Relaxed structures: Zn4SO3

One point defect at a time was put into Zn4SO3: O vacancy; Zn vacancy. The perfect cell has 32 atoms. Its lattice was held, and the atoms relaxed.

A neutral O vacancy in Zn4SO3 (P-43m), 32-atom cell, relaxed in PBE (GPAW):
{"group": "I-42m", "cell": {"a": 9.643, "c": 9.643}, "sites": [["O", "2a", 0, 0, 0], ["O", "4c", 0, 0.5, 0], ["O", "16j", 0, 0.2506, 0.2468], ["S", "8i", 0.2423, 0.2423, 0.5032], ["Zn", "8i", 0.1054, 0.1054, 0.6405], ["Zn", "8i", 0.1172, 0.1172, 0.1322], ["Zn", "16j", 0.1137, 0.3836, 0.3653]]}

A neutral Zn vacancy in Zn4SO3 (P-43m), 32-atom cell, spin-polarized, relaxed in PBE (GPAW):
{"group": "R3m", "cell": {"a": 13.637, "c": 8.351}, "sites": [["O", "9b", 0.0813, 0.1626, 0.4192], ["O", "9b", 0.1923, 0.0962, 0.0887], ["O", "18c", 0.0865, 0.4166, 0.4125], ["S", "3a", 0, 0, 0.7997], ["S", "9b", 0.0015, 0.5007, 0.7471], ["Zn", "9b", 0.0034, 0.5017, 0.0195], ["Zn", "9b", 0.0848, 0.1697, 0.667], ["Zn", "9b", 0.1526, 0.0763, 0.3176], ["Zn", "18c", 0.0885, 0.4067, 0.6546]]}
